Computed properties of Hf2Zr3Se4Te6 (Cm)

The starting structure is that of ZrTe2 (P-3m1), with 2/5 of the Te replaced by Se and 2/5 of the Zr replaced by Hf in one ordered arrangement.

r2SCAN+D3(BJ): meta-GGA DFT (our DFT code), gave the structure
rVV10: plane-wave DFT (our DFT code), relaxed for itself
vdW-DF3-opt2: plane-wave DFT (Quantum ESPRESSO), at the r2SCAN+D3(BJ) geometry

Computing times, on virtual CPUs of a shared AMD EPYC server
Method | k-points | One run
r2SCAN+D3(BJ) (our DFT code) | 8×4×8 | 2.7 min on 6 CPUs
r2SCAN+D3(BJ) (VASP) | 8×4×8 | not given
rVV10 (our DFT code) | 8×4×8 | 4 min on 12 CPUs
vdW-DF3-opt2 (Quantum ESPRESSO) | 8×4×8 | not given
r2SCAN (our DFT code) | 8×4×8 | 2.9 min on 4 CPUs
One run is the wall time to compute the 15-atom cell from scratch, at fixed geometry with those k-points, plus any analysis of its bands, orbitals and charges, which differs between methods.

vdW-DF3-opt2 is a nonlocal van der Waals functional of the third generation, whose exchange and kernel were fitted together to molecular dimers. The density of states is a broadened average over interpolated bands, and can be 20% or more from the value at the Fermi level itself.

data_Hf2Zr3Se4Te6
_symmetry_space_group_name_H-M 'Cm'
_symmetry_Int_Tables_number 8
_cell_length_a 24.2
_cell_length_b 3.889
_cell_length_c 9.454
_cell_angle_alpha 90
_cell_angle_beta 102.63
_cell_angle_gamma 90
loop_
_atom_site_label
_atom_site_fract_x
_atom_site_fract_y
_atom_site_fract_z
Se1 0.3146 0 0.6005
Se2 0.8838 0 0.9888
Se3 0.286 0 0.196
Se4 0.486 0 0.7885
Zr1 0.9947 0 0.9878
Zr2 0.3958 0 0.1898
Zr3 0.204 0 0.6016
Te1 0.7201 0 0.8326
Te2 0.1182 0 0.0264
Te3 0.6803 0 0.3697
Te4 0.5179 0 0.2217
Te5 0.0806 0 0.5724
Te6 0.9202 0 0.4266
Hf1 0.8006 0 0.3987
Hf2 0.5972 0 0.799

Method | Formation energy (eV/atom) | Volume per atom (Å³) | Density of states within 0.4 eV of E_F (states/eV per atom)
r2SCAN+D3(BJ) | −1.233 | 28.94 | 0.20
rVV10 | −0.994 | 29.44 | 0.29
vdW-DF3-opt2 | n/a | n/a | 0.27

It has no band gap in r2SCAN+D3(BJ), and the states at the Fermi level are mainly Zr d and Te p.